Relaxed structures: WRe3O12

A uniaxial stress strained WRe3O12 along [100]. Positive strain is tensile. Indices refer to the conventional cell of the ordered crystal (Pmm2). The atoms and the rest of the lattice relaxed, so that the only stress is the imposed one.

WRe3O12 (Pmm2), -0.8% uniaxial strain along [100], relaxed in rVV10:
{"group": "Pmm2", "cell": {"a": 3.745, "b": 3.802, "c": 14.151}, "sites": [["O", "1a", 0, 0, 0.2213], ["O", "1a", 0, 0, 0.5935], ["O", "1a", 0, 0, 0.9387], ["O", "1b", 0, 0.5, 0.0901], ["O", "1b", 0, 0.5, 0.4375], ["O", "1b", 0, 0.5, 0.7245], ["O", "1c", 0.5, 0, 0.0594], ["O", "1c", 0.5, 0, 0.4133], ["O", "1c", 0.5, 0, 0.7764], ["O", "1d", 0.5, 0.5, 0.2729], ["O", "1d", 0.5, 0.5, 0.5685], ["O", "1d", 0.5, 0.5, 0.9073], ["Re", "1a", 0, 0, 0.1017], ["Re", "1b", 0, 0.5, 0.604], ["Re", "1c", 0.5, 0, 0.8967], ["W", "1d", 0.5, 0.5, 0.394]]}

WRe3O12 (Pmm2), +0.8% uniaxial strain along [100], relaxed in rVV10:
{"group": "Pmm2", "cell": {"a": 3.796, "b": 3.805, "c": 13.96}, "sites": [["O", "1a", 0, 0, 0.0622], ["O", "1a", 0, 0, 0.4089], ["O", "1a", 0, 0, 0.7776], ["O", "1b", 0, 0.5, 0.2242], ["O", "1b", 0, 0.5, 0.5854], ["O", "1b", 0, 0.5, 0.9394], ["O", "1c", 0.5, 0, 0.2749], ["O", "1c", 0.5, 0, 0.5638], ["O", "1c", 0.5, 0, 0.9111], ["O", "1d", 0.5, 0.5, 0.0911], ["O", "1d", 0.5, 0.5, 0.4299], ["O", "1d", 0.5, 0.5, 0.7281], ["Re", "1a", 0, 0, 0.8989], ["Re", "1b", 0, 0.5, 0.1022], ["Re", "1c", 0.5, 0, 0.397], ["W", "1d", 0.5, 0.5, 0.6053]]}

WRe3O12 (Pmm2), +1.6% uniaxial strain along [100], relaxed in rVV10:
{"group": "Pmm2", "cell": {"a": 3.794, "b": 3.835, "c": 13.874}, "sites": [["O", "1a", 0, 0, 0.0627], ["O", "1a", 0, 0, 0.4102], ["O", "1a", 0, 0, 0.7771], ["O", "1b", 0, 0.5, 0.2244], ["O", "1b", 0, 0.5, 0.5848], ["O", "1b", 0, 0.5, 0.9387], ["O", "1c", 0.5, 0, 0.2747], ["O", "1c", 0.5, 0, 0.5645], ["O", "1c", 0.5, 0, 0.9116], ["O", "1d", 0.5, 0.5, 0.0902], ["O", "1d", 0.5, 0.5, 0.4293], ["O", "1d", 0.5, 0.5, 0.7285], ["Re", "1a", 0, 0, 0.8992], ["Re", "1b", 0, 0.5, 0.1016], ["Re", "1c", 0.5, 0, 0.3974], ["W", "1d", 0.5, 0.5, 0.6051]]}

WRe3O12 (Pmm2), +1.6% uniaxial strain along [100], other dimensions held, relaxed in rVV10:
{"group": "Pmm2", "cell": {"a": 3.799, "b": 3.835, "c": 14.052}, "sites": [["O", "1a", 0, 0, 0.062], ["O", "1a", 0, 0, 0.4109], ["O", "1a", 0, 0, 0.7797], ["O", "1b", 0, 0.5, 0.2219], ["O", "1b", 0, 0.5, 0.5842], ["O", "1b", 0, 0.5, 0.9395], ["O", "1c", 0.5, 0, 0.2772], ["O", "1c", 0.5, 0, 0.5638], ["O", "1c", 0.5, 0, 0.9124], ["O", "1d", 0.5, 0.5, 0.0895], ["O", "1d", 0.5, 0.5, 0.4299], ["O", "1d", 0.5, 0.5, 0.7259], ["Re", "1a", 0, 0, 0.9002], ["Re", "1b", 0, 0.5, 0.1007], ["Re", "1c", 0.5, 0, 0.3983], ["W", "1d", 0.5, 0.5, 0.604]]}
